Triclinic Cs2BaO2 from first principles

This crystal was built from Cs2PbO2 (P-1) by replacing Pb by Ba.

VASP relaxed the cell in r2SCAN, with PBE PAW potentials (O, Cs_sv, Ba_sv_GW), a 520 eV cutoff, Gaussian smearing of 0.02 eV. That geometry also served for the hybrid HSE06 (VASP).

Computing times, on virtual CPUs of a shared Intel Xeon server
Method | k-points | One run
r2SCAN (VASP) | 3×3×2 | not given
r2SCAN (GPAW) | 3×3×2 | 62 min on 8 CPUs
TPSS (VASP) | 3×3×2 | not given
SCAN+rVV10 (VASP) | 3×3×2 | not given
r2SCAN0 (VASP) | 2×2×1 | not given
HSE06 (VASP) | 2×2×1 | not given
One run is the wall time to compute the 20-atom cell from scratch, at fixed geometry with those k-points, plus any analysis of its bands, orbitals and charges, which differs between methods.

An atom moved by 3.0 Å as the cell relaxed, so its bonds may not be those that it was built with. The cell's proportions changed by 80% as it relaxed.

data_Cs2BaO2
_symmetry_space_group_name_H-M 'P-1'
_symmetry_Int_Tables_number 2
_cell_length_a 7.718
_cell_length_b 8.314
_cell_length_c 10.463
_cell_angle_alpha 96.79
_cell_angle_beta 95.67
_cell_angle_gamma 114.73
loop_
_atom_site_label
_atom_site_fract_x
_atom_site_fract_y
_atom_site_fract_z
O1 0.2901 0.815 0.0158
O2 0.2697 0.2719 0.0416
O3 0.1065 0.1984 0.6108
O4 0.5645 0.167 0.3982
Cs1 0.2367 0.4796 0.4736
Cs2 0.9446 0.0886 0.1588
Cs3 0.0517 0.3794 0.8626
Cs4 0.4813 0.6433 0.1645
Ba1 0.4677 0.1342 0.1419
Ba2 0.7514 0.0016 0.5025

Method | Band gap (eV) | Formation energy (eV/atom) | Volume per atom (Å³) | Harmonic-mean electron mass (m_e)
r2SCAN | 1.59 | −1.743 | 29.86 | 0.447
HSE06 | 2.33 | n/a | n/a | n/a

In r2SCAN the gap is direct; the valence edge is mainly O p. r2SCAN0 typically makes a semiconductor's gap 0.7 eV too wide. The hybrid r2SCAN0 in the program VASP disagrees on the band gap, giving 3.23 eV. The machine-learned potential MACE-MPA-0 disagrees on the volume per atom, giving 32.47 Å³.

At 0 K, the machine-learned potential MACE-MPA-0 finds a vibration that is very soft or unstable.